Magnetic moments of HgNi3OF6 (Cmc21)

The starting structure is that of Hg4OF6 (P63mc), with the Hg on one of its sites replaced by Ni.

Method
VASP relaxed the atoms and the lattice in PBE+U, with PBE PAW potentials (O, F, Ni_pv, Hg), a 520 eV cutoff, Gaussian smearing of 0.05 eV, U = 6.2 eV on Ni d and 4×4×4 k-points along the computed cell's own vectors. r2SCAN was run once at that geometry, with no U, from the same starting spins. The spins are collinear and spin–orbit coupling is left out, so no moment has an orbital part. An atom's moment is the part within a sphere round it, so the atoms' moments needn't add up to the cell's. In a test, such moments on V to Ni lay typically 0.2 to 0.4 μB from measured ordered moments. In a test, a search of spin orders like the one below ended with antiparallel spins for three in four known antiferromagnets, and with parallel ones for seven in eight ferromagnets.

Computing times, on virtual CPUs of a shared server
Method | k-points | Work | Runs | Total CPU time
PBE+U (VASP) | 4×4×4 | 1 cell of 22 atoms, relaxed | 8 | 13 h
r2SCAN (VASP) | 4×4×4 | 1 cell of 22 atoms, fixed geometry | 1 | 3.8 h
A total includes any relaxation, mostly from another method's geometry, and further runs for band edges, spin states, other properties or references, whose cells and meshes can differ.

A machine-learned potential finds that the relaxed structure, once disturbed, distorts and gains about 116 meV per atom or more. The relaxed crystal lies within 0.1 Å of the higher symmetry P63mc. In a test of crystals so near a higher symmetry, about one in twenty had stopped over 1 meV per atom short of its minimum. The PBE+U formation energy is against the pure elements, each relaxed by the same method but with no U on Ni. It includes the fitted corrections of Wang et al. (2021) that the Materials Project uses: −0.687 eV for each O, −0.462 eV for each F and −2.541 eV for each Ni. In a test on known compounds, such values lay typically 0.05 eV per atom from measured enthalpies, and over 0.18 in one case of ten. It doesn't show whether the crystal is stable against other compounds.

Structure
The crystal is orthorhombic (Cmc21). Its 22-atom cell in fractional coordinates:
a, b, c = 7.327, 7.327, 5.685 Å; α, β, γ = 90°, 90°, 120.11°
O 0.3338 0.6662 0.6251
O 0.6662 0.3338 0.1251
F 0.4591 0.5409 0.2818
F 0.5409 0.4591 0.7818
F 0.5409 0.0823 0.7861
F 0.0823 0.5409 0.2861
F 0.8761 0.1239 0.3394
F 0.7515 0.8755 0.8408
F 0.9177 0.4591 0.7861
F 0.4591 0.9177 0.2861
F 0.1239 0.8761 0.8394
F 0.2485 0.1245 0.3408
F 0.8755 0.7515 0.3408
F 0.1245 0.2485 0.8408
Ni 0.812 0.188 0.9961
Ni 0.6259 0.8102 0.4958
Ni 0.1898 0.3741 0.4958
Ni 0.8102 0.6259 0.9958
Ni 0.3741 0.1898 0.9958
Ni 0.188 0.812 0.4961
Hg 0.6682 0.3318 0.4831
Hg 0.3318 0.6682 0.9831

Spin moments in μB, in the same order of atoms:
PBE+U: 0.04 −0.04 0.04 −0.04 0.00 0.00 0.02 0.01 0.00 0.00 −0.02 −0.01 −0.01 0.01 1.83 1.84 1.84 −1.84 −1.84 −1.83 0.00 0.00
r2SCAN: 0.08 −0.08 0.07 −0.07 0.00 0.00 0.03 0.02 0.00 0.00 −0.03 −0.02 −0.02 0.02 1.74 1.75 1.75 −1.75 −1.75 −1.74 0.00 0.00

Results
Property | Method and value
Net spin moment of the 22-atom cell | PBE+U gives 0.00 μB, r2SCAN gives 0.00 μB
Formation energy | PBE+U gives −1.748 eV/atom
Volume | PBE+U gives 12.00 Å³ per atom

In PBE+U the state given has antiparallel spins that cancel, and a gap at the computed k-points. Its spins started with sizes of 3 μB on Ni. The crystal was first relaxed from a start with parallel spins, and two other patterns of signs were then tried at that geometry. The lower lay 3 meV per atom of Ni below the first state, so it was relaxed in its turn and is the one given. The first had parallel spins, with a net moment of 12.00 μB for this cell. So small a difference leaves the true order open. The relaxation kept the symmetry of the atoms and their starting spins. Any distortions of under 0.02 Å were then averaged out. The crystal started in the space group P63mc and ended in Cmc21. That change may belong to this one state at 0 K, and need not be seen in a sample.